Relaxed structures: ZnSnN2

Hydrostatic pressure was applied to ZnSnN2. The atoms and the lattice relaxed at each pressure.

ZnSnN2 (R3m), at 3 GPa, relaxed in PBEsol (VASP):
{"group": "R3m", "cell": {"a": 3.362, "c": 16.252}, "sites": [["N", "3a", 0, 0, 0.1218], ["N", "3a", 0, 0, 0.6287], ["Sn", "3a", 0, 0, 0.505], ["Zn", "3a", 0, 0, 0.9945]]}

ZnSnN2 (R3m), at 6 GPa, relaxed in PBEsol (VASP):
{"group": "R3m", "cell": {"a": 3.343, "c": 16.134}, "sites": [["N", "3a", 0, 0, 0.1216], ["N", "3a", 0, 0, 0.6291], ["Sn", "3a", 0, 0, 0.5048], ["Zn", "3a", 0, 0, 0.9945]]}

ZnSnN2 (R3m), at 9 GPa, relaxed in PBEsol (VASP):
{"group": "R3m", "cell": {"a": 3.325, "c": 16.026}, "sites": [["N", "3a", 0, 0, 0.3706], ["N", "3a", 0, 0, 0.8786], ["Sn", "3a", 0, 0, 0.4953], ["Zn", "3a", 0, 0, 0.0055]]}
